Computed properties of KSrZrNbO6 (P42/mmc)

KSrZrNbO6 was built from NaSrZrNbO6 (F-43m) by replacing Na by K, then rearranging the Zr and Nb atoms into a pattern of space group P42/mmc.

r2SCAN: meta-GGA DFT (VASP), gave the structure
HSE06@PBE: hybrid DFT (GPAW), at the r2SCAN geometry
PBEsol: plane-wave DFT (Quantum ESPRESSO), relaxed for itself
MACE-MPA-0: machine-learned potential, relaxed for itself

Computing times, on virtual CPUs of a shared Intel Xeon server
Method | k-points | One run
r2SCAN (VASP) | 4×4×3 | not given
PBEsol (Quantum ESPRESSO) | 4×4×3 | 2.6 min on 6 CPUs
HSE06@PBE (GPAW) | 2×2×2 | not given
MACE-MPA-0 | n/a | under 1 s on 1 CPU
One run is the wall time to compute the 20-atom cell from scratch, at fixed geometry with those k-points, plus any analysis of its bands, orbitals and charges, which differs between methods.

A machine-learned potential finds that this structure, once disturbed, distorts and gains at least 10 meV per atom.

Tetragonal, P42/mmc (No. 131), with a = 5.768 Å, c = 8.162 Å
O 8n (0.258, 0.258, 1/4), 2a (0, 0, 0), 2b (1/2, 1/2, 0)
K 2d (1/2, 0, 0)
Sr 2c (0, 1/2, 0)
Zr 2e (0, 0, 1/4)
Nb 2f (1/2, 1/2, 1/4)

Zr has 6 O at 2.04 to 2.11 Å; Nb has 6 O at 1.97 to 2.04 Å.

Property | Method and value
Band gap (eV) | r2SCAN gives 2.78, HSE06@PBE gives 4.20, PBEsol gives 2.33
Formation energy (eV/atom) | r2SCAN gives −3.228, PBEsol gives −2.998, MACE-MPA-0 gives −2.986
Volume per atom (Å³) | r2SCAN gives 13.58, PBEsol gives 13.41, MACE-MPA-0 gives 14.11
Bulk modulus (GPa) | MACE-MPA-0 gives 153
Harmonic-mean electron mass (m_e) | r2SCAN gives 0.528

In r2SCAN the gap is direct in this ordered cell; the valence edge is mainly O p; the conduction edge is mainly Nb d and Zr d.

At 0 K, MACE-MPA-0 finds it unstable, with imaginary vibration at the zone centre (down to 185i cm⁻¹). In r2SCAN another ordering, of space group F-43m, lies 9 meV/atom lower.